Relaxed structures: Si

Biaxial strain was applied to pure Si in the (100) plane. Positive strain is tensile. The atoms and the rest of the lattice relaxed, so that the only stress is the imposed one.

Si (Cmcm), -3% biaxial strain in the (100) plane, relaxed in PBEsol:
{"group": "Cmcm", "cell": {"a": 3.897, "b": 10.367, "c": 12.283}, "sites": [["Si", "8f", 0, 0.0293, 0.5926], ["Si", "8f", 0, 0.2448, 0.554], ["Si", "8f", 0, 0.4324, 0.6565]]}

Si (Cmcm), -1.5% biaxial strain in the (100) plane, relaxed in PBEsol:
{"group": "Cmcm", "cell": {"a": 3.857, "b": 10.527, "c": 12.473}, "sites": [["Si", "8f", 0, 0.029, 0.5915], ["Si", "8f", 0, 0.2438, 0.5545], ["Si", "8f", 0, 0.4303, 0.657]]}

Si (Cmcm), +1.5% biaxial strain in the (100) plane, relaxed in PBEsol:
{"group": "Cmcm", "cell": {"a": 3.799, "b": 10.848, "c": 12.853}, "sites": [["Si", "8f", 0, 0.0286, 0.5897], ["Si", "8f", 0, 0.2424, 0.555], ["Si", "8f", 0, 0.4277, 0.6573]]}

Si (Cmcm), +3% biaxial strain in the (100) plane, relaxed in PBEsol:
{"group": "Cmcm", "cell": {"a": 3.779, "b": 11.008, "c": 13.043}, "sites": [["Si", "8f", 0, 0.0284, 0.5888], ["Si", "8f", 0, 0.242, 0.5549], ["Si", "8f", 0, 0.4269, 0.6573]]}

Si (Cmcm), +3% biaxial strain in the (100) plane, other dimensions held, relaxed in PBEsol:
{"group": "Cmcm", "cell": {"a": 3.824, "b": 11.008, "c": 13.043}, "sites": [["Si", "8f", 0, 0.0283, 0.589], ["Si", "8f", 0, 0.2421, 0.5545], ["Si", "8f", 0, 0.4276, 0.657]]}
